Relaxed structures: GeTiO3

In GeTiO3, every Ti atom was replaced by Zr or Hf. Each began in the structure of GeTiO3, and the atoms and the lattice relaxed within its symmetry.

GeZrO3 (Pm-3m), unstable to distortion according to a learned potential, relaxed in PBE (GPAW):
{"group": "Pm-3m", "cell": {"a": 4.119}, "sites": [["Ge", "1a", 0, 0, 0], ["O", "3c", 0, 0.5, 0.5], ["Zr", "1b", 0.5, 0.5, 0.5]]}

GeHfO3 (Pm-3m), unstable to distortion according to a learned potential, relaxed in PBE (GPAW):
{"group": "Pm-3m", "cell": {"a": 4.113}, "sites": [["Ge", "1a", 0, 0, 0], ["Hf", "1b", 0.5, 0.5, 0.5], ["O", "3c", 0, 0.5, 0.5]]}

GeZrO3 (Pm-3m), held on the lattice of GeTiO3, relaxed in PBE (GPAW):
{"group": "Pm-3m", "cell": {"a": 3.882}, "sites": [["Ge", "1a", 0, 0, 0], ["O", "3c", 0, 0.5, 0.5], ["Zr", "1b", 0.5, 0.5, 0.5]]}
